Monoclinic TaPd5 from first principles

TaPd5 was built from TaPt5 (C2/m) by replacing Pt by Ir, then replacing Ir by Pd.

How was it computed?
We optimised the atoms and lattice with plane-wave r2SCAN in our DFT code, keeping the symmetry. For comparison we relaxed it with the hybrid HSE06 (our DFT code), PBEsol (our DFT code) and the machine-learned potential PET-OMAD-S.

Computing times, on virtual CPUs of a shared AMD EPYC server
Method | k-points | One run
r2SCAN (our DFT code) | 11×11×7 | 99 s on 1 CPU
r2SCAN (VASP) | 11×11×7 | not given
PBEsol (our DFT code) | 11×11×7 | 1.8 min on 1 CPU
LAK (VASP) | 11×11×7 | not given
OFR2 (VASP) | 11×11×7 | not given
HSE06 (our DFT code) | 10×10×7 | 51 s on 8 CPUs
HISS (our DFT code) | 10×10×7 | 55 s on 8 CPUs
PET-OMAD-S | n/a | under 1 s on 1 CPU
One run is the wall time to compute the 6-atom cell from scratch, at fixed geometry with those k-points, plus any analysis of its bands, orbitals and charges, which differs between methods.

HSE06 tends to make a metal's bands too wide and its moments too large, so a GGA is often nearer to measurement. The density of states is a broadened average over interpolated bands, and can be 20% or more from the value at the Fermi level itself.

Where are the atoms?
data_TaPd5
_symmetry_space_group_name_H-M 'C2/m'
_symmetry_Int_Tables_number 12
_cell_length_a 8.884
_cell_length_b 3.845
_cell_length_c 5.606
_cell_angle_alpha 90
_cell_angle_beta 108.59
_cell_angle_gamma 90
loop_
_atom_site_label
_atom_site_fract_x
_atom_site_fract_y
_atom_site_fract_z
Ta1 0 0 0
Pd1 0 0 0.5
Pd2 0.3352 0 0.1672
Pd3 0.66 0 0.3228

What does the calculation predict?
Property | Method and value
Formation energy (eV/atom) | r2SCAN gives −0.404, HSE06 gives −0.521, PBEsol gives −0.418, PET-OMAD-S gives −0.443
Volume per atom (Å³) | r2SCAN gives 15.12, HSE06 gives 15.08, PBEsol gives 14.82, PET-OMAD-S gives 14.80
Bulk modulus (GPa) | PET-OMAD-S gives 208
Density of states within 0.4 eV of E_F (states/eV per atom) | r2SCAN gives 0.51, HSE06 gives 0.37, PBEsol gives 0.56

It has no band gap in r2SCAN. It has none in HSE06 or HISS either.

What is known of its stability?
At 0 K, PET-OMAD-S finds no imaginary vibration in a supercell of 48 atoms.